Relaxed structures: CaPbZr2O6

In CaPbZr2O6, every Ca atom was replaced by Sr or Sn. Each began in the structure of CaPbZr2O6, and the atoms and the lattice relaxed within its symmetry.

SrPbZr2O6 (Pmm2), held on the lattice of CaPbZr2O6, relaxed in PBE (Quantum ESPRESSO):
{"group": "Pmm2", "cell": {"a": 4.09, "b": 8.218, "c": 4.38}, "sites": [["O", "1c", 0.5, 0, 0.5242], ["O", "1d", 0.5, 0.5, 0.4985], ["O", "2g", 0, 0.2482, 0.5146], ["O", "2h", 0.5, 0.2685, 0.9804], ["Pb", "1a", 0, 0, 0.8546], ["Sr", "1b", 0, 0.5, 0.8903], ["Zr", "2h", 0.5, 0.2528, 0.4309]]}
